Relaxed structures: BaPbSn2O6

Biaxial strain was applied to BaPbSn2O6 in the (001) plane. Positive strain is tensile. The atoms and the rest of the lattice relaxed, so that the only stress is the imposed one.

BaPbSn2O6 (P4/mmm), -1.6% biaxial strain in the (001) plane, relaxed in PBE (VASP):
{"group": "P4/mmm", "cell": {"a": 4.093, "c": 8.399}, "sites": [["Ba", "1b", 0, 0, 0.5], ["O", "1c", 0.5, 0.5, 0], ["O", "1d", 0.5, 0.5, 0.5], ["O", "4i", 0, 0.5, 0.2472], ["Pb", "1a", 0, 0, 0], ["Sn", "2h", 0.5, 0.5, 0.2472]]}

BaPbSn2O6 (P4/mmm), -0.8% biaxial strain in the (001) plane, relaxed in PBE (VASP):
{"group": "P4/mmm", "cell": {"a": 4.126, "c": 8.352}, "sites": [["Ba", "1b", 0, 0, 0.5], ["O", "1c", 0.5, 0.5, 0], ["O", "1d", 0.5, 0.5, 0.5], ["O", "4i", 0, 0.5, 0.2472], ["Pb", "1a", 0, 0, 0], ["Sn", "2h", 0.5, 0.5, 0.2472]]}

BaPbSn2O6 (P4/mmm), +0.8% biaxial strain in the (001) plane, relaxed in PBE (VASP):
{"group": "P4/mmm", "cell": {"a": 4.192, "c": 8.267}, "sites": [["Ba", "1b", 0, 0, 0.5], ["O", "1c", 0.5, 0.5, 0], ["O", "1d", 0.5, 0.5, 0.5], ["O", "4i", 0, 0.5, 0.2471], ["Pb", "1a", 0, 0, 0], ["Sn", "2h", 0.5, 0.5, 0.2472]]}

BaPbSn2O6 (P4/mmm), +1.6% biaxial strain in the (001) plane, relaxed in PBE (VASP):
{"group": "P4/mmm", "cell": {"a": 4.226, "c": 8.228}, "sites": [["Ba", "1b", 0, 0, 0.5], ["O", "1c", 0.5, 0.5, 0], ["O", "1d", 0.5, 0.5, 0.5], ["O", "4i", 0, 0.5, 0.2471], ["Pb", "1a", 0, 0, 0], ["Sn", "2h", 0.5, 0.5, 0.2473]]}

BaPbSn2O6 (P4/mmm), +1.6% biaxial strain in the (001) plane, other dimensions held, relaxed in PBE (VASP):
{"group": "P4/mmm", "cell": {"a": 4.226, "c": 8.308}, "sites": [["Ba", "1b", 0, 0, 0.5], ["O", "1c", 0.5, 0.5, 0], ["O", "1d", 0.5, 0.5, 0.5], ["O", "4i", 0, 0.5, 0.2471], ["Pb", "1a", 0, 0, 0], ["Sn", "2h", 0.5, 0.5, 0.2471]]}
